Relaxed structures: LuNiFeO4

Biaxial strain was applied to LuNiFeO4 in the (0001) plane. Positive strain is tensile. The atoms and the rest of the lattice relaxed, so that the only stress is the imposed one.

LuNiFeO4 (R3m), -1% biaxial strain in the (0001) plane, spin-polarized, relaxed in PBE (VASP):
{"group": "R3m", "cell": {"a": 3.384, "c": 24.743}, "sites": [["Fe", "3a", 0, 0, 0.7886], ["Lu", "3a", 0, 0, 0.0019], ["Ni", "3a", 0, 0, 0.2146], ["O", "3a", 0, 0, 0.1242], ["O", "3a", 0, 0, 0.2942], ["O", "3a", 0, 0, 0.7119], ["O", "3a", 0, 0, 0.8646]]}

LuNiFeO4 (R3m), -2% biaxial strain in the (0001) plane, spin-polarized, relaxed in PBE (VASP):
{"group": "R3m", "cell": {"a": 3.35, "c": 24.984}, "sites": [["Fe", "3a", 0, 0, 0.7886], ["Lu", "3a", 0, 0, 0.0021], ["Ni", "3a", 0, 0, 0.2151], ["O", "3a", 0, 0, 0.1241], ["O", "3a", 0, 0, 0.2938], ["O", "3a", 0, 0, 0.7121], ["O", "3a", 0, 0, 0.8641]]}

LuNiFeO4 (R3m), -3% biaxial strain in the (0001) plane, spin-polarized, relaxed in PBE (VASP):
{"group": "R3m", "cell": {"a": 3.316, "c": 25.219}, "sites": [["Fe", "3a", 0, 0, 0.7886], ["Lu", "3a", 0, 0, 0.0023], ["Ni", "3a", 0, 0, 0.2155], ["O", "3a", 0, 0, 0.124], ["O", "3a", 0, 0, 0.2935], ["O", "3a", 0, 0, 0.7124], ["O", "3a", 0, 0, 0.8637]]}

LuNiFeO4 (R3m), -3% biaxial strain in the (0001) plane, other dimensions held, spin-polarized, relaxed in PBE (VASP):
{"group": "R3m", "cell": {"a": 3.316, "c": 24.5}, "sites": [["Fe", "3a", 0, 0, 0.7887], ["Lu", "3a", 0, 0, 0.0019], ["Ni", "3a", 0, 0, 0.2149], ["O", "3a", 0, 0, 0.1238], ["O", "3a", 0, 0, 0.2936], ["O", "3a", 0, 0, 0.712], ["O", "3a", 0, 0, 0.8651]]}
